Computed properties of Mg2Si2Bi3Sb (C2)

This crystal was modelled from Be2Si2P3As (C2) by replacing As by Sb, then replacing P by Bi, then replacing Be by Mg.

Method
Our DFT code relaxed the cell in PBEsol, with our DFT code's soft PAW datasets, plane waves to 420 eV, Gaussian smearing of 0.02 eV. A copy was also relaxed with the hybrid HSE06 (VASP), the hybrid r2SCAN50+SOC (our DFT code) and the machine-learned potential SevenNet-l3i5.

Computing times, on virtual CPUs of a shared AMD EPYC server
Method | k-points | One run
PBEsol (our DFT code) | 5×5×5 | 89 s on 1 CPU
r2SCAN (our DFT code) | 5×5×5 | 64 s on 1 CPU
r2SCAN50+SOC (our DFT code) | 3×3×3 | 3.6 min on 16 CPUs
HSE06 (VASP) | 3×3×3 | not given
SevenNet-l3i5 | n/a | under 1 s on 1 CPU
One run is the wall time to compute the 8-atom cell from scratch, at fixed geometry with those k-points, plus any analysis of its bands, orbitals and charges, which differs between methods. Semilocal runs correct the energies, forces and stresses of r2SCAN50+SOC (our DFT code) and HSE06 (VASP) for a coarse k-mesh, and a single run's time leaves them out.

r2SCAN50 is a global hybrid on r2SCAN. The HSE06 k-mesh is coarse, which can put its gap about 0.1 eV off.

Properties
Band gap (eV): PBEsol gives 0.00, HSE06 gives 0.51
Formation energy (eV/atom): PBEsol gives 0.119, HSE06 gives 0.045, SevenNet-l3i5 gives 0.133
Volume per atom (Å³): PBEsol gives 32.01, HSE06 gives 32.01, r2SCAN50+SOC gives 31.10, SevenNet-l3i5 gives 33.76
Bulk modulus (GPa): PBEsol gives 39, SevenNet-l3i5 gives 39
Shear modulus (GPa): PBEsol gives 15, SevenNet-l3i5 gives 10
Debye temperature from elasticity (K): PBEsol gives 172, SevenNet-l3i5 gives 145

It has no band gap in PBEsol.

Stability
At 0 K, PBEsol finds no imaginary vibration at the zone centre. In PBEsol it is unstable against its elements.

Structure
data_Mg2Si2Bi3Sb
_symmetry_space_group_name_H-M 'C2'
_symmetry_Int_Tables_number 5
_cell_length_a 13.607
_cell_length_b 6.577
_cell_length_c 6.489
_cell_angle_alpha 90
_cell_angle_beta 118.14
_cell_angle_gamma 90
loop_
_atom_site_label
_atom_site_fract_x
_atom_site_fract_y
_atom_site_fract_z
Mg1 0.119 0.0111 0.3521
Si1 0.375 0.0039 0.125
Bi1 0 0.7324 0.5
Bi2 0.2526 0.7488 0.2308
Sb1 0 0.2973 0